Relaxed structures: Mg2HgZnSe4

In Mg2HgZnSe4, one Mg atom in 8 was replaced by Be, Cu or Sb. All runs used one cell of 32 atoms, in which the atoms and the lattice relaxed.

Mg2HgZnSe4 (I-42m), relaxed in r2SCAN (VASP):
{"group": "I-42m", "cell": {"a": 5.962, "c": 11.723}, "sites": [["Hg", "2a", 0, 0, 0], ["Mg", "4d", 0, 0.5, 0.25], ["Se", "8i", 0.2336, 0.2336, 0.3742], ["Zn", "2b", 0, 0, 0.5]]}

Be substituting for Mg in Mg2HgZnSe4 (I-42m), 1 in 8, relaxed in r2SCAN (VASP):
{"group": "I-4", "cell": {"a": 8.37, "c": 23.182}, "sites": [["Be", "2b", 0, 0, 0.5], ["Hg", "8g", 0.2422, 0.7554, 0.3776], ["Mg", "2a", 0, 0, 0], ["Mg", "2c", 0, 0.5, 0.25], ["Mg", "2d", 0, 0.5, 0.75], ["Mg", "4e", 0, 0, 0.2448], ["Mg", "4f", 0, 0.5, 0.0004], ["Se", "8g", 0.0158, 0.2511, 0.938], ["Se", "8g", 0.0158, 0.7543, 0.6894], ["Se", "8g", 0.0162, 0.2273, 0.4453], ["Se", "8g", 0.0174, 0.744, 0.1838], ["Zn", "8g", 0.2419, 0.7561, 0.6224]]}

Be substituting for Mg in Mg2HgZnSe4 (I-42m), 1 in 8, relaxed in PBEsol (VASP):
{"group": "I-4", "cell": {"a": 8.34, "c": 23.081}, "sites": [["Be", "2b", 0, 0, 0.5], ["Hg", "8g", 0.2422, 0.7555, 0.3777], ["Mg", "2a", 0, 0, 0], ["Mg", "2c", 0, 0.5, 0.25], ["Mg", "2d", 0, 0.5, 0.75], ["Mg", "4e", 0, 0, 0.244], ["Mg", "4f", 0, 0.5, 0.0009], ["Se", "8g", 0.0152, 0.755, 0.689], ["Se", "8g", 0.0153, 0.2515, 0.9375], ["Se", "8g", 0.0155, 0.2256, 0.4452], ["Se", "8g", 0.0172, 0.7433, 0.1827], ["Zn", "8g", 0.241, 0.7567, 0.622]]}

Cu substituting for Mg in Mg2HgZnSe4 (I-42m), 1 in 8, spin-polarized, relaxed in r2SCAN (VASP):
{"group": "I-4", "cell": {"a": 8.38, "c": 23.411}, "sites": [["Cu", "2b", 0, 0, 0.5], ["Hg", "8g", 0.2434, 0.7512, 0.3766], ["Mg", "2a", 0, 0, 0], ["Mg", "2c", 0, 0.5, 0.25], ["Mg", "2d", 0, 0.5, 0.75], ["Mg", "4e", 0, 0, 0.2481], ["Mg", "4f", 0, 0.5, 0.5003], ["Se", "8g", 0.0154, 0.2501, 0.9377], ["Se", "8g", 0.0157, 0.7517, 0.6881], ["Se", "8g", 0.0168, 0.239, 0.4417], ["Se", "8g", 0.0174, 0.7475, 0.1862], ["Zn", "8g", 0.2465, 0.7532, 0.6235]]}

Cu substituting for Mg in Mg2HgZnSe4 (I-42m), 1 in 8, spin-polarized, relaxed in PBEsol (VASP) (doubtful):
{"group": "I-4", "cell": {"a": 8.308, "c": 23.526}, "sites": [["Cu", "2b", 0, 0, 0.5], ["Hg", "8g", 0.2439, 0.7499, 0.3768], ["Mg", "2a", 0, 0, 0], ["Mg", "2c", 0, 0.5, 0.25], ["Mg", "2d", 0, 0.5, 0.75], ["Mg", "4e", 0, 0, 0.248], ["Mg", "4f", 0, 0.5, 0.0004], ["Se", "8g", 0.014, 0.7517, 0.6875], ["Se", "8g", 0.0157, 0.2354, 0.4413], ["Se", "8g", 0.016, 0.2505, 0.9371], ["Se", "8g", 0.0177, 0.7475, 0.1855], ["Zn", "8g", 0.245, 0.2453, 0.3764]]}

Sb substituting for Mg in Mg2HgZnSe4 (I-42m), 1 in 8, relaxed in r2SCAN (VASP):
{"group": "I-4", "cell": {"a": 8.537, "c": 23.504}, "sites": [["Hg", "8g", 0.24, 0.7539, 0.871], ["Mg", "2a", 0, 0, 0], ["Mg", "2c", 0, 0.5, 0.25], ["Mg", "2d", 0, 0.5, 0.75], ["Mg", "4e", 0, 0, 0.2531], ["Mg", "4f", 0, 0.5, 0.5027], ["Sb", "2b", 0, 0, 0.5], ["Se", "8g", 0.0155, 0.2699, 0.4324], ["Se", "8g", 0.0183, 0.7478, 0.6874], ["Se", "8g", 0.0185, 0.2483, 0.938], ["Se", "8g", 0.0194, 0.7532, 0.1909], ["Zn", "8g", 0.2436, 0.2467, 0.873]]}

Sb substituting for Mg in Mg2HgZnSe4 (I-42m), 1 in 8, relaxed in PBEsol (VASP):
{"group": "I-4", "cell": {"a": 8.474, "c": 23.601}, "sites": [["Hg", "8g", 0.2377, 0.7535, 0.8704], ["Mg", "2a", 0, 0, 0], ["Mg", "2c", 0, 0.5, 0.25], ["Mg", "2d", 0, 0.5, 0.75], ["Mg", "4e", 0, 0, 0.2527], ["Mg", "4f", 0, 0.5, 0.5018], ["Sb", "2b", 0, 0, 0.5], ["Se", "8g", 0.0126, 0.2664, 0.4313], ["Se", "8g", 0.018, 0.7478, 0.6871], ["Se", "8g", 0.0181, 0.2489, 0.9376], ["Se", "8g", 0.0198, 0.7528, 0.1899], ["Zn", "8g", 0.2443, 0.248, 0.8735]]}
